Crystal record: Co2Ni4P3 (Amm2)

This crystal was built from Ni2P (P-62m) by replacing 33.3% of the Ni by Co in an ordered pattern.

Structure relaxed by PBE in the program VASP. Also run on that structure: LAK (VASP). Relaxed separately: the machine-learned potential PET-OMat-S.

Computing times, on virtual CPUs of a shared server
Method | k-points | One run
PBE (VASP) | 6×6×9 | 1.9 min on 1 CPU
LAK (VASP) | 6×6×9 | 10 min on 1 CPU
PET-OMat-S | n/a | under 1 s on 1 CPU
One run is the wall time to compute the 9-atom cell from scratch, at fixed geometry with those k-points, plus any analysis of its bands, orbitals and charges, which differs between methods.

The density of states is a broadened average over interpolated bands, and can be 20% or more from the value at the Fermi level itself. The properties listed below are for a state with no moment on Co or Ni. The formation energy's elemental references include orthorhombic P.

The crystal is orthorhombic, Amm2 (No. 38), with a = 3.292 Å, b = 10.254 Å, c = 5.820 Å. Its sites are P 4d (0, 0.1726, 0.496), 2b (1/2, 0, 0.007); Co 4e (1/2, 0.1941, 0.198); Ni 2a (0, 0, 0.270), 4d (0, 0.3720, 0.364), 2b (1/2, 0, 0.607).

At 0 K, PET-OMat-S finds no imaginary vibration in a supercell of 18 atoms.

Method | Formation energy (eV/atom) | Volume per atom (Å³) | Bulk modulus (GPa) | Density of states within 0.4 eV of E_F (states/eV per atom)
PBE | −0.518 | 10.91 | n/a | 0.43
PET-OMat-S | −0.513 | 10.88 | 209 | n/a
LAK | n/a | n/a | n/a | 0.33

It has no band gap in PBE, and the states at the Fermi level are mainly Co d and Ni d.